Relaxed structures: Pb2O3

In Pb2O3, every Pb atom was replaced by Ge or Sn. Each began in the structure of Pb2O3, and the atoms and the lattice relaxed within its symmetry.

Pb2O3 (P21/c), relaxed in PBE (GPAW):
{"group": "P2_1/c", "cell": {"a": 7.687, "b": 5.741, "c": 7.962, "beta": 112.78}, "sites": [["O", "4e", 0.0653, 0.5676, 0.8592], ["O", "4e", 0.1901, 0.0907, 0.0513], ["O", "4e", 0.3676, 0.6285, 0.2609], ["Pb", "4e", 0.0872, 0.7458, 0.6156], ["Pb", "4e", 0.3861, 0.244, 0.347]]}

Pb2O3 (P21/c), relaxed in LAK (VASP):
{"group": "P2_1/c", "cell": {"a": 7.677, "b": 5.749, "c": 7.936, "beta": 112.76}, "sites": [["O", "4e", 0.0636, 0.5682, 0.8582], ["O", "4e", 0.1903, 0.0914, 0.0507], ["O", "4e", 0.3692, 0.6297, 0.2626], ["Pb", "4e", 0.0879, 0.7452, 0.6155], ["Pb", "4e", 0.3855, 0.2452, 0.3501]]}

Ge2O3 (P21/c), relaxed in PBE (GPAW):
{"group": "P2_1/c", "cell": {"a": 6.957, "b": 4.962, "c": 7.205, "beta": 113.86}, "sites": [["Ge", "4e", 0.0779, 0.7478, 0.6149], ["Ge", "4e", 0.3988, 0.2293, 0.3345], ["O", "4e", 0.0557, 0.5751, 0.858], ["O", "4e", 0.1877, 0.0774, 0.0563], ["O", "4e", 0.3556, 0.619, 0.251]]}

Sn2O3 (P21/c), relaxed in r2SCAN (VASP):
{"group": "P2_1/c", "cell": {"a": 7.409, "b": 5.412, "c": 7.684, "beta": 114.11}, "sites": [["O", "4e", 0.0487, 0.5822, 0.8559], ["O", "4e", 0.1893, 0.0773, 0.0588], ["O", "4e", 0.3585, 0.6164, 0.2476], ["Sn", "4e", 0.0773, 0.7472, 0.619], ["Sn", "4e", 0.4002, 0.2325, 0.3364]]}

Sn2O3 (P21/c), relaxed in PBE (GPAW):
{"group": "P2_1/c", "cell": {"a": 7.482, "b": 5.456, "c": 7.74, "beta": 113.82}, "sites": [["O", "4e", 0.0515, 0.5793, 0.8569], ["O", "4e", 0.1885, 0.0791, 0.0573], ["O", "4e", 0.3588, 0.6193, 0.2499], ["Sn", "4e", 0.0785, 0.7469, 0.6182], ["Sn", "4e", 0.398, 0.2342, 0.3362]]}

Sn2O3 (P21/c), relaxed in PBEsol (VASP):
{"group": "P2_1/c", "cell": {"a": 7.363, "b": 5.405, "c": 7.635, "beta": 113.94}, "sites": [["O", "4e", 0.0532, 0.5799, 0.8578], ["O", "4e", 0.1915, 0.0795, 0.0564], ["O", "4e", 0.3627, 0.6189, 0.2547], ["Sn", "4e", 0.0797, 0.7466, 0.619], ["Sn", "4e", 0.4001, 0.2314, 0.3422]]}

Sn2O3 (P21/c), relaxed in LAK (VASP):
{"group": "P2_1/c", "cell": {"a": 7.482, "b": 5.444, "c": 7.746, "beta": 113.99}, "sites": [["O", "4e", 0.0472, 0.5813, 0.8551], ["O", "4e", 0.1866, 0.0781, 0.0598], ["O", "4e", 0.356, 0.6182, 0.244], ["Sn", "4e", 0.0769, 0.7471, 0.618], ["Sn", "4e", 0.3982, 0.2356, "1/3"]]}

Sn2O3 (P21/c), held on the lattice of Pb2O3, relaxed in r2SCAN (VASP):
{"group": "P2_1/c", "cell": {"a": 7.605, "b": 5.683, "c": 7.87, "beta": 112.99}, "sites": [["O", "4e", 0.0393, 0.5803, 0.8515], ["O", "4e", 0.1811, 0.0776, 0.0587], ["O", "4e", 0.349, 0.621, 0.2322], ["Sn", "4e", 0.0746, 0.7467, 0.6132], ["Sn", "4e", 0.3852, 0.2489, 0.8147]]}

Sn2O3 (P21/c), held on the lattice of Pb2O3, relaxed in PBE (GPAW):
{"group": "P2_1/c", "cell": {"a": 7.687, "b": 5.74, "c": 7.961, "beta": 112.8}, "sites": [["O", "4e", 0.0392, 0.5787, 0.8514], ["O", "4e", 0.1802, 0.0794, 0.0564], ["O", "4e", 0.3482, 0.6243, 0.2314], ["Sn", "4e", 0.0755, 0.7466, 0.6111], ["Sn", "4e", 0.3788, 0.2426, 0.8121]]}

Sn2O3 (P21/c), held on the lattice of Pb2O3, relaxed in PBEsol (VASP):
{"group": "P2_1/c", "cell": {"a": 7.554, "b": 5.669, "c": 7.778, "beta": 112.77}, "sites": [["O", "4e", 0.0416, 0.58, 0.8523], ["O", "4e", 0.1835, 0.0783, 0.0565], ["O", "4e", 0.3529, 0.6226, 0.2367], ["Sn", "4e", 0.0763, 0.7462, 0.6133], ["Sn", "4e", 0.3857, 0.2496, 0.3198]]}

Sn2O3 (P21/c), held on the lattice of Pb2O3, relaxed in LAK (VASP):
{"group": "P2_1/c", "cell": {"a": 7.677, "b": 5.749, "c": 7.937, "beta": 112.76}, "sites": [["O", "4e", 0.0381, 0.5791, 0.8509], ["O", "4e", 0.1781, 0.0793, 0.059], ["O", "4e", 0.3455, 0.6229, 0.2293], ["Sn", "4e", 0.0746, 0.7463, 0.6114], ["Sn", "4e", 0.3809, 0.2434, 0.812]]}
